Computed properties of Ti2Mo2CN (Imm2)

The starting structure is that of Mo2N (I4_1/amd), with 1/2 of the Mo replaced by Ti and 1/2 of the N replaced by C in one ordered arrangement.

Method
We optimised the atoms and lattice with plane-wave PBEsol in VASP, keeping the symmetry. For comparison we relaxed it with the machine-learned potential PET-OMat-S.

Computing times, on virtual CPUs of a shared server
Method | k-points | One run
PBEsol (VASP) | 12×12×12 | 4.5 min on 4 CPUs
PET-OMat-S | n/a | under 1 s on 1 CPU
One run is the wall time to compute the 6-atom cell from scratch, at fixed geometry with those k-points, plus any analysis of its bands, orbitals and charges, which differs between methods.

The density of states is a broadened average over interpolated bands, and can be 20% or more from the value at the Fermi level itself. The formation energy's elemental references include diamond-cubic C.

Structure
Orthorhombic, Imm2 (No. 44), with a = 4.179 Å, b = 4.201 Å, c = 8.367 Å
C 2b (1/2, 0, 0.252)
N 2a (0, 0, 0.496)
Ti 2b (1/2, 0, 0.495), 2a (0, 0, 0.259)
Mo 2a (0, 0, 0.744), 2b (1/2, 0, 0.005)

Properties
Property | PBEsol | PET-OMat-S
Formation energy (eV/atom) | −0.686 | −0.628
Volume per atom (Å³) | 12.24 | 12.66
Bulk modulus (GPa) | n/a | 184
Density of states at E_F (states/eV per atom) | 0.74 | n/a

It has no band gap in PBEsol, and the states at the Fermi level are mainly Mo d and Ti d.

Stability
At 0 K, PET-OMat-S finds no imaginary vibration in a supercell of 48 atoms.